Relaxed structures: Mo3Si

The amount of In in Mo3Si was varied, by putting it in place of one Si atom in cells of 32 and 16 atoms. In each cell the atoms and the lattice relaxed.

In substituting for Si in Mo3Si (Pm-3n), 12.5% In, relaxed in r2SCAN:
{"group": "Im-3", "cell": {"a": 9.823}, "sites": [["In", "2a", 0, 0, 0], ["Mo", "24g", 0, 0.1271, 0.2566], ["Mo", "24g", 0, 0.375, 0.2501], ["Si", "6b", 0, 0, 0.5], ["Si", "8c", 0.25, 0.25, 0.25]]}

In substituting for Si in Mo3Si (Pm-3n), 12.5% In, relaxed in PBEsol:
{"group": "Im-3", "cell": {"a": 9.774}, "sites": [["In", "2a", 0, 0, 0], ["Mo", "24g", 0, 0.1269, 0.2565], ["Mo", "24g", 0, 0.3751, 0.2501], ["Si", "6b", 0, 0, 0.5], ["Si", "8c", 0.25, 0.25, 0.25]]}

In substituting for Si in Mo3Si (Pm-3n), 12.5% In, relaxed in r2SCAN+D3(BJ)-ATM:
{"group": "Im-3", "cell": {"a": 9.797}, "sites": [["In", "2a", 0, 0, 0], ["Mo", "24g", 0, 0.1271, 0.2566], ["Mo", "24g", 0, 0.375, 0.2501], ["Si", "6b", 0, 0, 0.5], ["Si", "8c", 0.25, 0.25, 0.25]]}

In substituting for Si in Mo3Si (Pm-3n), 12.5% In, relaxed in HSE06:
{"group": "Im-3", "cell": {"a": 9.775}, "sites": [["In", "2a", 0, 0, 0], ["Mo", "24g", 0, 0.1273, 0.2566], ["Mo", "24g", 0, 0.3749, 0.2501], ["Si", "6b", 0, 0, 0.5], ["Si", "8c", 0.25, 0.25, 0.25]]}

In substituting for Si in Mo3Si (Pm-3n), 25% In, relaxed in r2SCAN:
{"group": "Fm-3", "cell": {"a": 9.877}, "sites": [["In", "4a", 0, 0, 0], ["Mo", "48h", 0, 0.1271, 0.2559], ["Si", "4b", 0, 0, 0.5], ["Si", "8c", 0.25, 0.25, 0.25]]}

In substituting for Si in Mo3Si (Pm-3n), 25% In, relaxed in PBEsol:
{"group": "Fm-3", "cell": {"a": 9.825}, "sites": [["In", "4a", 0, 0, 0], ["Mo", "48h", 0, 0.1269, 0.2557], ["Si", "4b", 0, 0, 0.5], ["Si", "8c", 0.25, 0.25, 0.25]]}

In substituting for Si in Mo3Si (Pm-3n), 25% In, relaxed in r2SCAN+D3(BJ)-ATM:
{"group": "Fm-3", "cell": {"a": 9.851}, "sites": [["In", "4a", 0, 0, 0], ["Mo", "48h", 0, 0.1271, 0.2558], ["Si", "4b", 0, 0, 0.5], ["Si", "8c", 0.25, 0.25, 0.25]]}

In substituting for Si in Mo3Si (Pm-3n), 25% In, relaxed in HSE06:
{"group": "Fm-3", "cell": {"a": 9.828}, "sites": [["In", "4a", 0, 0, 0], ["Mo", "48h", 0, 0.1274, 0.2559], ["Si", "4b", 0, 0, 0.5], ["Si", "8c", 0.25, 0.25, 0.25]]}
